Relaxed structures: TiNb2Mn3

A uniaxial stress strained TiNb2Mn3 along [001]. Positive strain is tensile. The atoms and the rest of the lattice relaxed, so that the only stress is the imposed one.

TiNb2Mn3 (P4/mmm), spin-polarized, relaxed in r2SCAN (VASP):
{"group": "P4/mmm", "cell": {"a": 3.03, "c": 9.059}, "sites": [["Mn", "1d", 0.5, 0.5, 0.5], ["Mn", "2h", 0.5, 0.5, 0.1656], ["Nb", "2g", 0, 0, 0.3297], ["Ti", "1a", 0, 0, 0]]}

TiNb2Mn3 (P4/mmm), +1.2% uniaxial strain along [001], spin-polarized, relaxed in r2SCAN (VASP):
{"group": "P4/mmm", "cell": {"a": 3.023, "c": 9.167}, "sites": [["Mn", "1d", 0.5, 0.5, 0.5], ["Mn", "2h", 0.5, 0.5, 0.166], ["Nb", "2g", 0, 0, 0.33], ["Ti", "1a", 0, 0, 0]]}

TiNb2Mn3 (P4/mmm), +1.2% uniaxial strain along [001], spin-polarized, relaxed in PBEsol (VASP):
{"group": "P4/mmm", "cell": {"a": 2.992, "c": 9.086}, "sites": [["Mn", "1d", 0.5, 0.5, 0.5], ["Mn", "2h", 0.5, 0.5, 0.1649], ["Nb", "2g", 0, 0, 0.3294], ["Ti", "1a", 0, 0, 0]]}

TiNb2Mn3 (P4/mmm), +2.4% uniaxial strain along [001], spin-polarized, relaxed in r2SCAN (VASP):
{"group": "P4/mmm", "cell": {"a": 3.016, "c": 9.276}, "sites": [["Mn", "1d", 0.5, 0.5, 0.5], ["Mn", "2h", 0.5, 0.5, 0.1663], ["Nb", "2g", 0, 0, 0.3302], ["Ti", "1a", 0, 0, 0]]}

TiNb2Mn3 (P4/mmm), +2.4% uniaxial strain along [001], spin-polarized, relaxed in PBEsol (VASP):
{"group": "P4/mmm", "cell": {"a": 2.984, "c": 9.194}, "sites": [["Mn", "1d", 0.5, 0.5, 0.5], ["Mn", "2h", 0.5, 0.5, 0.1651], ["Nb", "2g", 0, 0, 0.3295], ["Ti", "1a", 0, 0, 0]]}

TiNb2Mn3 (P4/mmm), +3.6% uniaxial strain along [001], spin-polarized, relaxed in r2SCAN (VASP):
{"group": "P4/mmm", "cell": {"a": 3.009, "c": 9.385}, "sites": [["Mn", "1d", 0.5, 0.5, 0.5], ["Mn", "2h", 0.5, 0.5, 0.1662], ["Nb", "2g", 0, 0, 0.3307], ["Ti", "1a", 0, 0, 0]]}

TiNb2Mn3 (P4/mmm), +3.6% uniaxial strain along [001], spin-polarized, relaxed in PBEsol (VASP):
{"group": "P4/mmm", "cell": {"a": 2.977, "c": 9.301}, "sites": [["Mn", "1d", 0.5, 0.5, 0.5], ["Mn", "2h", 0.5, 0.5, 0.1653], ["Nb", "2g", 0, 0, 0.3296], ["Ti", "1a", 0, 0, 0]]}

TiNb2Mn3 (P4/mmm), +3.6% uniaxial strain along [001], other dimensions held, spin-polarized, relaxed in r2SCAN (VASP) (doubtful):
{"group": "P4/mmm", "cell": {"a": 3.03, "c": 9.385}, "sites": [["Mn", "1d", 0.5, 0.5, 0.5], ["Mn", "2h", 0.5, 0.5, 0.1666], ["Nb", "2g", 0, 0, 0.3311], ["Ti", "1a", 0, 0, 0]]}

TiNb2Mn3 (P4/mmm), +3.6% uniaxial strain along [001], other dimensions held, spin-polarized, relaxed in PBEsol (VASP):
{"group": "P4/mmm", "cell": {"a": 3.0, "c": 9.301}, "sites": [["Mn", "1d", 0.5, 0.5, 0.5], ["Mn", "2h", 0.5, 0.5, 0.1658], ["Nb", "2g", 0, 0, 0.3297], ["Ti", "1a", 0, 0, 0]]}
